Relaxed structures: HfTiN2

Shear strain was applied to HfTiN2 between [11-20] and [1-100]. The strain is the decrease of the right angle between them, in hundredths of a radian. Only the atoms relaxed in the strained cells.

HfTiN2 (P-6m2), +0.75% shear strain between [11-20] and [1-100], relaxed in r2SCAN (VASP):
{"group": "Pm", "cell": {"a": 3.035, "b": 5.265, "c": 3.045, "beta": 119.68}, "sites": [["Hf", "1a", 0, 0, 0.9998], ["N", "2c", 0.3333, 0.2577, 0.6664], ["Ti", "1b", 0.6667, 0.5, 0.3341]]}

HfTiN2 (P-6m2), +0.75% shear strain between [11-20] and [1-100], relaxed in PBEsol (VASP):
{"group": "Pm", "cell": {"a": 3.017, "b": 5.224, "c": 3.027, "beta": 119.68}, "sites": [["Hf", "1a", 0, 0, 0], ["N", "2c", 0.3333, 0.2593, 0.6664], ["Ti", "1b", 0.6667, 0.5, 0.3338]]}

HfTiN2 (P-6m2), +1.5% shear strain between [11-20] and [1-100], relaxed in r2SCAN (VASP):
{"group": "Pm", "cell": {"a": 3.025, "b": 5.265, "c": 3.045, "beta": 119.35}, "sites": [["Hf", "1a", 0.9999, 0, 0.9995], ["N", "2c", 0.3333, 0.2577, 0.6661], ["Ti", "1b", 0.6668, 0.5, 0.335]]}

HfTiN2 (P-6m2), +1.5% shear strain between [11-20] and [1-100], relaxed in PBEsol (VASP):
{"group": "Pm", "cell": {"a": 3.007, "b": 5.224, "c": 3.027, "beta": 119.35}, "sites": [["Hf", "1a", 0, 0, 0], ["N", "2c", 0.3333, 0.2593, 0.6661], ["Ti", "1b", 0.6667, 0.5, 0.3344]]}

HfTiN2 (P-6m2), +2.25% shear strain between [11-20] and [1-100], relaxed in r2SCAN (VASP):
{"group": "Pm", "cell": {"a": 3.015, "b": 5.265, "c": 3.045, "beta": 119.03}, "sites": [["Hf", "1a", 0.9999, 0, 0.9993], ["N", "2c", 0.3333, 0.2577, 0.6658], ["Ti", "1b", 0.6669, 0.5, 0.3358]]}

HfTiN2 (P-6m2), +2.25% shear strain between [11-20] and [1-100], relaxed in PBEsol (VASP):
{"group": "Pm", "cell": {"a": 2.997, "b": 5.224, "c": 3.027, "beta": 119.03}, "sites": [["Hf", "1a", 0.9999, 0, 0], ["N", "2c", 0.3333, 0.2593, 0.6659], ["Ti", "1b", 0.6668, 0.5, 0.335]]}

HfTiN2 (P-6m2), +2.25% shear strain between [11-20] and [1-100], relaxed in rSCAN (VASP):
{"group": "Pm", "cell": {"a": 3.01, "b": 5.257, "c": 3.04, "beta": 119.03}, "sites": [["Hf", "1a", 0.9999, 0, 0.9993], ["N", "2c", 0.3333, 0.258, 0.6658], ["Ti", "1b", 0.6668, 0.5, 0.3358]]}
